Relaxed structures: Mg3Y3Cu2Zn

In Mg3Y3Cu2Zn, one Cu atom in 6 was replaced by Fe, Ni or Pd. All runs used one cell of 27 atoms, in which the atoms and the lattice relaxed.

Mg3Y3Cu2Zn (P31m), relaxed in r2SCAN (VASP):
{"group": "P31m", "cell": {"a": 7.493, "c": 4.023}, "sites": [["Cu", "2b", "1/3", "2/3", 0.5001], ["Mg", "3c", 0, 0.7535, 0.5], ["Y", "3c", 0, 0.4166, 0], ["Zn", "1a", 0, 0, 0.9999]]}

Mg3Y3Cu2Zn (P31m), relaxed in PBEsol (VASP):
{"group": "P31m", "cell": {"a": 7.412, "c": 3.992}, "sites": [["Cu", "2b", "1/3", "2/3", 0.5001], ["Mg", "3c", 0, 0.7511, 0.5], ["Y", "3c", 0, 0.416, 0.9999], ["Zn", "1a", 0, 0, 0.9999]]}

Mg3Y3Cu2Zn (P31m), relaxed in vdW-DF3-opt1 (Quantum ESPRESSO):
{"group": "P31m", "cell": {"a": 7.391, "c": 3.981}, "sites": [["Cu", "2b", "1/3", "2/3", 0.4999], ["Mg", "3c", 0, 0.2489, 0.5], ["Y", "3c", 0, 0.584, 0.0001], ["Zn", "1a", 0, 0, 0.0001]]}

Fe substituting for Cu in Mg3Y3Cu2Zn (P31m), 1 in 6, relaxed in r2SCAN (VASP):
{"group": "R3", "cell": {"a": 12.892, "c": 12.123}, "sites": [["Cu", "3a", 0, 0, 0.1676], ["Cu", "3a", 0, 0, 0.8342], ["Cu", "9b", 0.0002, 0.3343, 0.5], ["Fe", "3a", 0, 0, 0.4989], ["Mg", "9b", 0.0812, 0.5835, 0.1648], ["Mg", "9b", 0.0821, 0.8315, 0.1683], ["Mg", "9b", 0.0824, 0.5834, 0.5002], ["Y", "9b", 0.1871, 0.0548, 0.6591], ["Y", "9b", 0.1887, 0.0555, 0.3393], ["Y", "9b", 0.1929, 0.055, 0.0013], ["Zn", "9b", 0.0027, 0.6679, "2/3"]]}

Fe substituting for Cu in Mg3Y3Cu2Zn (P31m), 1 in 6, relaxed in PBEsol (VASP):
{"group": "R3", "cell": {"a": 12.741, "c": 12.039}, "sites": [["Cu", "3a", 0, 0, 0.1666], ["Cu", "3a", 0, 0, 0.8355], ["Cu", "9b", 0.0002, 0.3342, 0.5], ["Fe", "3a", 0, 0, 0.4987], ["Mg", "9b", 0.0808, 0.5822, 0.1647], ["Mg", "9b", 0.0828, 0.8331, 0.1685], ["Mg", "9b", 0.0832, 0.5825, 0.5001], ["Y", "9b", 0.1862, 0.0549, 0.6581], ["Y", "9b", 0.188, 0.0557, 0.3402], ["Y", "9b", 0.1934, 0.0552, 0.0014], ["Zn", "9b", 0.0026, 0.6677, 0.6667]]}

Fe substituting for Cu in Mg3Y3Cu2Zn (P31m), 1 in 6, relaxed in vdW-DF3-opt1 (Quantum ESPRESSO):
{"group": "R3", "cell": {"a": 12.712, "c": 12.007}, "sites": [["Cu", "3a", 0, 0, 0.5023], ["Cu", "3a", 0, 0, 0.8333], ["Cu", "9b", 0.0003, 0.3344, 0.1667], ["Fe", "3a", 0, 0, 0.1654], ["Mg", "9b", 0.0807, 0.5822, 0.8313], ["Mg", "9b", 0.0827, 0.8331, 0.8352], ["Mg", "9b", 0.0833, 0.5825, 0.1668], ["Y", "9b", 0.1865, 0.0549, 0.325], ["Y", "9b", 0.1883, 0.0557, 0.0067], ["Y", "9b", 0.1935, 0.0552, 0.6681], ["Zn", "9b", 0.0028, 0.6678, 0.3333]]}

Ni substituting for Cu in Mg3Y3Cu2Zn (P31m), 1 in 6, relaxed in r2SCAN (VASP):
{"group": "R3", "cell": {"a": 12.957, "c": 12.026}, "sites": [["Cu", "3a", 0, 0, 0.5009], ["Cu", "3a", 0, 0, 0.8329], ["Cu", "9b", 0.0001, 0.3345, 0.1667], ["Mg", "9b", 0.0805, 0.5836, 0.8325], ["Mg", "9b", 0.0816, 0.8316, 0.8343], ["Mg", "9b", 0.082, 0.5836, 0.1666], ["Ni", "3a", 0, 0, 0.1663], ["Y", "9b", 0.1902, 0.0551, 0.3283], ["Y", "9b", 0.1908, 0.0549, 0.0046], ["Y", "9b", 0.1942, 0.4724, 0.3337], ["Zn", "9b", 0.0009, 0.6667, 0.3333]]}

Ni substituting for Cu in Mg3Y3Cu2Zn (P31m), 1 in 6, relaxed in PBEsol (VASP):
{"group": "R3", "cell": {"a": 12.81, "c": 11.949}, "sites": [["Cu", "3a", 0, 0, 0.1663], ["Cu", "3a", 0, 0, 0.8345], ["Cu", "9b", 0.0002, 0.3343, 0.5001], ["Mg", "9b", 0.0808, 0.5825, 0.1655], ["Mg", "9b", 0.0824, 0.8331, 0.1678], ["Mg", "9b", 0.083, 0.5828, 0.5], ["Ni", "3a", 0, 0, 0.4993], ["Y", "9b", 0.19, 0.0555, 0.6612], ["Y", "9b", 0.1909, 0.0555, 0.338], ["Y", "9b", 0.1944, 0.4722, 0.6675], ["Zn", "9b", 0.0011, 0.667, 0.6666]]}

Ni substituting for Cu in Mg3Y3Cu2Zn (P31m), 1 in 6, relaxed in vdW-DF3-opt1 (Quantum ESPRESSO):
{"group": "R3", "cell": {"a": 12.777, "c": 11.917}, "sites": [["Cu", "3a", 0, 0, 0.5011], ["Cu", "3a", 0, 0, 0.8329], ["Cu", "9b", 0.0001, 0.3343, 0.1667], ["Mg", "9b", 0.0808, 0.5826, 0.8323], ["Mg", "9b", 0.0824, 0.8332, 0.8345], ["Mg", "9b", 0.0829, 0.5828, 0.1665], ["Ni", "3a", 0, 0, 0.1662], ["Y", "9b", 0.1902, 0.0555, 0.3281], ["Y", "9b", 0.1909, 0.0554, 0.0047], ["Y", "9b", 0.1943, 0.4722, 0.3338], ["Zn", "9b", 0.0012, 0.6668, 0.3333]]}

Pd substituting for Cu in Mg3Y3Cu2Zn (P31m), 1 in 6, relaxed in r2SCAN (VASP):
{"group": "R3", "cell": {"a": 12.997, "c": 12.052}, "sites": [["Cu", "3a", 0, 0, 0.502], ["Cu", "3a", 0, 0, 0.8315], ["Cu", "9b", 0.0001, 0.334, 0.1667], ["Mg", "9b", 0.0804, 0.5836, 0.833], ["Mg", "9b", 0.0818, 0.8312, 0.8335], ["Mg", "9b", 0.0823, 0.8314, 0.5002], ["Pd", "3a", 0, 0, 0.1665], ["Y", "9b", 0.1938, 0.0554, 0.3319], ["Y", "9b", 0.1939, 0.0555, 0.0009], ["Y", "9b", 0.1942, 0.4719, 0.3339], ["Zn", "9b", 0.0001, 0.6669, 0.6666]]}

Pd substituting for Cu in Mg3Y3Cu2Zn (P31m), 1 in 6, relaxed in PBEsol (VASP):
{"group": "R3", "cell": {"a": 12.847, "c": 11.981}, "sites": [["Cu", "3a", 0, 0, 0.5017], ["Cu", "3a", 0, 0, 0.832], ["Cu", "9b", 0.0001, 0.334, 0.1667], ["Mg", "9b", 0.0808, 0.5826, 0.8329], ["Mg", "9b", 0.0826, 0.8328, 0.8336], ["Mg", "9b", 0.0831, 0.8331, 0.5001], ["Pd", "3a", 0, 0, 0.1662], ["Y", "9b", 0.1937, 0.0558, 0.3315], ["Y", "9b", 0.194, 0.056, 0.0011], ["Y", "9b", 0.1945, 0.4719, 0.3341], ["Zn", "9b", 0, 0.6669, 0.6666]]}

Pd substituting for Cu in Mg3Y3Cu2Zn (P31m), 1 in 6, relaxed in vdW-DF3-opt1 (Quantum ESPRESSO):
{"group": "R3", "cell": {"a": 12.818, "c": 11.946}, "sites": [["Cu", "3a", 0, 0, 0.5017], ["Cu", "3a", 0, 0, 0.8318], ["Cu", "9b", 0.0001, 0.3339, 0.1667], ["Mg", "9b", 0.081, 0.5827, 0.8332], ["Mg", "9b", 0.0827, 0.8328, 0.8335], ["Mg", "9b", 0.0831, 0.833, 0.5001], ["Pd", "3a", 0, 0, 0.1665], ["Y", "9b", 0.1942, 0.0559, 0.3322], ["Y", "9b", 0.1944, 0.056, 0.0006], ["Y", "9b", 0.1945, 0.4719, 0.3338], ["Zn", "9b", 0, 0.6664, 0.3333]]}
